Relaxed structures: Si4Ge3C

The amount of Al in Si4Ge3C was varied, by putting it in place of one Si atom in cells of 32, 16 and 8 atoms. In each cell the atoms and the lattice relaxed.

Al substituting for Si in Si4Ge3C (P-43m), 6.25% Al, relaxed in PBE (GPAW):
{"group": "R3m", "cell": {"a": 14.965, "c": 9.246}, "sites": [["Al", "3a", 0, 0, 0.7083], ["C", "3a", 0, 0, 0.483], ["C", "9b", 0.0003, 0.5001, 0.5018], ["Ge", "9b", 0.0841, 0.1681, 0.1648], ["Ge", "9b", 0.1661, 0.083, 0.8398], ["Ge", "18c", 0.0844, 0.4175, 0.1685], ["Si", "9b", 0.0739, 0.1478, 0.4212], ["Si", "9b", 0.1668, 0.3337, 0.0543], ["Si", "9b", 0.1868, 0.0934, 0.0943], ["Si", "18c", 0.0185, 0.259, 0.7615]]}

Al substituting for Si in Si4Ge3C (P-43m), 12.5% Al, relaxed in PBE (GPAW):
{"group": "R3m", "cell": {"a": 7.448, "c": 18.743}, "sites": [["Al", "3a", 0, 0, 0.1018], ["C", "3a", 0, 0, 0.5008], ["C", "3a", 0, 0, 0.9931], ["Ge", "9b", 0.1667, 0.3334, 0.335], ["Ge", "9b", 0.1692, 0.3384, 0.8366], ["Si", "3a", 0, 0, 0.6109], ["Si", "9b", 0.038, 0.519, 0.1306], ["Si", "9b", 0.039, 0.5195, 0.6289]]}

Al substituting for Si in Si4Ge3C (P-43m), 25% Al, relaxed in PBE (GPAW):
{"group": "R3m", "cell": {"a": 7.394, "c": 9.567}, "sites": [["Al", "3a", 0, 0, 0.2967], ["C", "3a", 0, 0, 0.5119], ["Ge", "9b", 0.1696, 0.3391, 0.8233], ["Si", "9b", 0.0388, 0.5194, 0.2405]]}
